Computed properties of Ti3Co5 (Im-3m)

This crystal was derived from Fe (Im-3m) by replacing 37.5% of the Fe by Ti in an ordered pattern, then replacing Fe by Co.

Method
PBEsol: plane-wave DFT (VASP), gave the structure
SevenNet-l3i5: machine-learned potential, relaxed for itself
r2SCAN: meta-GGA DFT (VASP), at the PBEsol geometry
PBE: all-electron DFT (FLEUR), at the PBEsol geometry

Computing times, on virtual CPUs of a shared server
Method | k-points | One run
PBEsol (VASP) | 10×10×10 | not given
PBE (FLEUR) | 10×10×10 | 14 min on 2 CPUs
r2SCAN (VASP) | 10×10×10 | not given
SevenNet-l3i5 | n/a | under 1 s on 1 CPU
One run is the wall time to compute the 8-atom cell from scratch, at fixed geometry with those k-points, plus any analysis of its bands, orbitals and charges, which differs between methods.

A machine-learned potential finds that this structure, once disturbed, distorts and gains at least 43 meV per atom. The density of states is a broadened average over interpolated bands, and can be 20% or more from the value at the Fermi level itself. Bulk Ti3Co5 was computed with parallel spins. At its relaxed geometry under PBEsol, the lower of two antiparallel starts ends within 15 meV per magnetic atom, so the true order is left open.

Structure
The crystal is cubic (Im-3m). Its primitive cell in extended XYZ format, in Å:
8
Lattice="2.8703 -2.8703 2.8703 -2.8703 2.8703 2.8703 -2.8703 -2.8703 -2.8703" pbc="T T T"
Ti 0 0 0
Ti -2.87 0 0
Ti 0 -2.87 0
Co -1.435 -1.435 -1.435
Co -1.435 1.435 1.435
Co 1.435 -1.435 1.435
Co 0 0 2.87
Co -1.435 -1.435 1.435

Properties
Property | Method and value
Formation energy (eV/atom) | PBEsol gives −0.280, SevenNet-l3i5 gives −0.368
Spin moment per atom (μB) | PBEsol gives 0.29, r2SCAN gives 0.61, PBE gives 0.34
Volume per atom (Å³) | PBEsol gives 11.82, SevenNet-l3i5 gives 12.27
Bulk modulus (GPa) | SevenNet-l3i5 gives 165
Density of states at E_F (states/eV per atom) | PBEsol gives 1.48, r2SCAN gives 0.61, PBE gives 1.41

It has no band gap in PBEsol, and the states at the Fermi level are mainly Co d.

Stability
At 0 K, SevenNet-l3i5 finds it unstable, with imaginary vibration at the zone centre (down to 69i cm⁻¹).